C7H5Bi (Pc)

C7H5Bi was built from C7H5N (Pc) by replacing N by As, then replacing As by Bi.

VASP relaxed the cell in HSE06+D3, with PBE PAW potentials (H, C, Bi_d), a 520 eV cutoff, Gaussian smearing of 0.02 eV, 25% exact exchange screened at 0.2 1/Å, and energies, forces and stresses corrected to twice the k-points along each axis by r2SCAN's change. A copy was also relaxed with r2SCAN+D3(BJ) (our DFT code).

Computing times, on virtual CPUs of a shared AMD EPYC server
Method | k-points | One run
HSE06+D3 (VASP) | 4×2×1 | not given
r2SCAN+D3(BJ) (our DFT code) | 6×4×2 | 74 s on 1 CPU
r2SCAN+rVV10 (VASP) | 6×4×2 | not given
DD-PBE0 (VASP) | 3×2×1 | not given
One run is the wall time to compute the 26-atom cell from scratch, at fixed geometry with those k-points, plus any analysis of its bands, orbitals and charges, which differs between methods. One run of DD-PBE0 (VASP) leaves out the run for its permittivity. Semilocal runs correct the energies, forces and stresses of HSE06+D3 (VASP) for a coarse k-mesh, and a single run's time leaves them out.

The cell's proportions changed by 43% as it relaxed. Spin-orbit coupling is left out of the properties listed below, though the crystal holds Bi. The formation energy's elemental references include diamond-cubic C. HSE06+D3 (VASP): In tests on layered crystals, this functional mostly had a layer's own lattice within 1%, but put the layers 2 to 3% too far apart. The HSE06+D3 k-mesh is coarse, which can put its gap about 0.1 eV off.

Monoclinic, Pc (No. 7), with a = 3.613 Å, b = 6.159 Å, c = 14.464 Å, β = 94.1°
H 2a (0.760, 0.379, 0.0692), 2a (0.322, 0.077, 0.7476), 2a (0.470, 0.655, 0.1437), 2a (0.323, 0.345, 0.4797), 2a (0.040, 0.559, 0.3443)
C 2a (0.894, 0.222, 0.0723), 2a (0.074, 0.161, 0.1540), 2a (0.251, 0.046, 0.6748), 2a (0.340, 0.200, 0.6137), 2a (0.299, 0.188, 0.5139), 2a (0.072, 0.311, 0.2295), 2a (0.058, 0.440, 0.2918)
Bi 2a (0.808, 0.002, 0.9526)

Method | Band gap (eV) | Formation energy (eV/atom) | Volume per atom (Å³) | Bulk modulus (GPa)
HSE06+D3 | 1.99 | n/a | 12.35 | 11
r2SCAN+D3(BJ) | 1.41 | 0.350 | 11.94 | n/a

In HSE06+D3 the gap is indirect; the valence edge is mainly C p; the conduction edge is mainly C p and Bi p. The hybrid DD-PBE0 in the program VASP disagrees on the band gap, giving 2.60 eV. The machine-learned potential PET-OMAD-S+D3(BJ) disagrees on the volume per atom, giving 11.06 Å³. LMBJ in the program VASP has no result, as it failed a test of convergence.

At 0 K, rVV10 in our DFT code finds almost no stiffness against one strain. In r2SCAN+D3(BJ) it is unstable against its elements.